Relaxed structures: ZnSiN2

In ZnSiN2, every Zn atom was replaced by Mg, Cd or Sn. Each began in the structure of ZnSiN2, and the atoms and the lattice relaxed within its symmetry.

ZnSiN2 (P-6m2), unstable to distortion according to a learned potential, relaxed in rev-vdW-DF2 (VASP):
{"group": "P-6m2", "cell": {"a": 3.148, "c": 5.468}, "sites": [["N", "1d", "1/3", "2/3", 0.5], ["N", "1e", "2/3", "1/3", 0], ["Si", "1a", 0, 0, 0], ["Zn", "1b", 0, 0, 0.5]]}

ZnSiN2 (P-6m2), unstable to distortion according to a learned potential, relaxed in LDA (SIESTA):
{"group": "P-6m2", "cell": {"a": 3.116, "c": 5.264}, "sites": [["N", "1d", "1/3", "2/3", 0.5], ["N", "1e", "2/3", "1/3", 0], ["Si", "1a", 0, 0, 0], ["Zn", "1b", 0, 0, 0.5]]}

MgSiN2 (P-6m2), unstable to distortion according to a learned potential, relaxed in rev-vdW-DF2 (VASP):
{"group": "P-6m2", "cell": {"a": 3.235, "c": 5.85}, "sites": [["Mg", "1b", 0, 0, 0.5], ["N", "1d", "1/3", "2/3", 0.5], ["N", "1e", "2/3", "1/3", 0], ["Si", "1a", 0, 0, 0]]}

MgSiN2 (P-6m2), unstable to distortion according to a learned potential, relaxed in LDA (SIESTA):
{"group": "P-6m2", "cell": {"a": 3.208, "c": 5.618}, "sites": [["Mg", "1b", 0, 0, 0.5], ["N", "1d", "1/3", "2/3", 0.5], ["N", "1e", "2/3", "1/3", 0], ["Si", "1a", 0, 0, 0]]}

CdSiN2 (P-6m2), unstable to distortion according to a learned potential, relaxed in rev-vdW-DF2 (VASP):
{"group": "P-6m2", "cell": {"a": 3.398, "c": 5.905}, "sites": [["Cd", "1b", 0, 0, 0.5], ["N", "1d", "1/3", "2/3", 0.5], ["N", "1e", "2/3", "1/3", 0], ["Si", "1a", 0, 0, 0]]}

CdSiN2 (P-6m2), unstable to distortion according to a learned potential, relaxed in LDA (SIESTA):
{"group": "P-6m2", "cell": {"a": 3.354, "c": 5.582}, "sites": [["Cd", "1b", 0, 0, 0.5], ["N", "1d", "1/3", "2/3", 0.5], ["N", "1e", "2/3", "1/3", 0], ["Si", "1a", 0, 0, 0]]}

SnSiN2 (P-6m2), unstable to distortion according to a learned potential, relaxed in rev-vdW-DF2 (VASP):
{"group": "P-6m2", "cell": {"a": 3.415, "c": 5.762}, "sites": [["N", "1d", "1/3", "2/3", 0.5], ["N", "1e", "2/3", "1/3", 0], ["Si", "1a", 0, 0, 0], ["Sn", "1b", 0, 0, 0.5]]}

SnSiN2 (P-6m2), unstable to distortion according to a learned potential, relaxed in LDA (SIESTA):
{"group": "P-6m2", "cell": {"a": 3.397, "c": 5.604}, "sites": [["N", "1d", "1/3", "2/3", 0.5], ["N", "1e", "2/3", "1/3", 0], ["Si", "1a", 0, 0, 0], ["Sn", "1b", 0, 0, 0.5]]}

CdSiN2 (P-6m2), held on the lattice of ZnSiN2, relaxed in rev-vdW-DF2 (VASP):
{"group": "P-6m2", "cell": {"a": 3.148, "c": 5.468}, "sites": [["Cd", "1b", 0, 0, 0.5], ["N", "1d", "1/3", "2/3", 0.5], ["N", "1e", "2/3", "1/3", 0], ["Si", "1a", 0, 0, 0]]}

CdSiN2 (P-6m2), held on the lattice of ZnSiN2, relaxed in LDA (SIESTA):
{"group": "P-6m2", "cell": {"a": 3.116, "c": 5.264}, "sites": [["Cd", "1b", 0, 0, 0.5], ["N", "1d", "1/3", "2/3", 0.5], ["N", "1e", "2/3", "1/3", 0], ["Si", "1a", 0, 0, 0]]}
